Relaxed structures: Fe4CoPtNi2

In Fe4CoPtNi2, every Pt atom was replaced by Mn or Pd. Each began in the structure of Fe4CoPtNi2, and the atoms and the lattice relaxed within its symmetry.

Fe4CoPtNi2 (P4/mmm), spin-polarized, unstable to distortion according to a learned potential, relaxed in PBE (VASP):
{"group": "P4/mmm", "cell": {"a": 4.287, "c": 5.337}, "sites": [["Co", "1a", 0, 0, 0], ["Fe", "4i", 0, 0.5, 0.2662], ["Ni", "1b", 0, 0, 0.5], ["Ni", "1d", 0.5, 0.5, 0.5], ["Pt", "1c", 0.5, 0.5, 0]]}
